Crystal record: CsRbAuP (Ama2)

The starting structure is a calculated one from the Open Quantum Materials Database.

Method
Our DFT code relaxed the cell in r2SCAN, with our DFT code's soft PAW datasets, plane waves to 500 eV, Gaussian smearing of 0.02 eV. That geometry also served for the hybrid HSE06 (our DFT code). A copy was also relaxed with PBEsol (our DFT code) and the machine-learned potential PET-MAD-S 1.6.

Computing times, on virtual CPUs of a shared AMD EPYC server
Method | k-points | One run
r2SCAN (our DFT code) | 4×4×4 | 74 s on 1 CPU
r2SCAN (VASP) | 4×4×4 | not given
PBEsol (our DFT code) | 4×4×4 | 39 s on 1 CPU
MS-B86bl (VASP) | 4×4×4 | not given
r2SCAN+D4 (our DFT code) | 4×4×4 | 38 s on 1 CPU
HISS (our DFT code) | 2×2×2 | 51 s on 1 CPU
HSE06 (our DFT code) | 2×2×2 | 45 s on 1 CPU
PET-MAD-S 1.6 | n/a | under 1 s on 1 CPU
One run is the wall time to compute the 8-atom cell from scratch, at fixed geometry with those k-points, plus any analysis of its bands, orbitals and charges, which differs between methods.

The formation energy's elemental references include orthorhombic P.

Structure
The crystal is orthorhombic, Ama2 (No. 40), with a = 6.596 Å, b = 7.627 Å, c = 10.629 Å. Its sites are P 4b (3/4, 0.229, 0.3330); Rb 4b (1/4, 0.349, 0.1581); Cs 4b (1/4, 0.352, 0.4992); Au 4a (0, 0, 0.3256).

Properties
Property | Method and value
Band gap (eV) | r2SCAN gives 1.19, HSE06 gives 1.55, PBEsol gives 0.87
Formation energy (eV/atom) | r2SCAN gives −0.573, PBEsol gives −0.454, PET-MAD-S 1.6 gives −0.564
Volume per atom (Å³) | r2SCAN gives 33.42, PBEsol gives 31.90, PET-MAD-S 1.6 gives 33.31
Bulk modulus (GPa) | PBEsol gives 20, PET-MAD-S 1.6 gives 20
Harmonic-mean electron mass (m_e) | PBEsol gives 0.428
Harmonic-mean hole mass (m_e) | r2SCAN gives 1.41, PBEsol gives 1.53
Shear modulus (GPa) | PBEsol gives 7, PET-MAD-S 1.6 gives 8
Debye temperature from elasticity (K) | PBEsol gives 116, PET-MAD-S 1.6 gives 121

In r2SCAN the gap is direct.

Stability
At 0 K, PBEsol finds no imaginary vibration at the zone centre.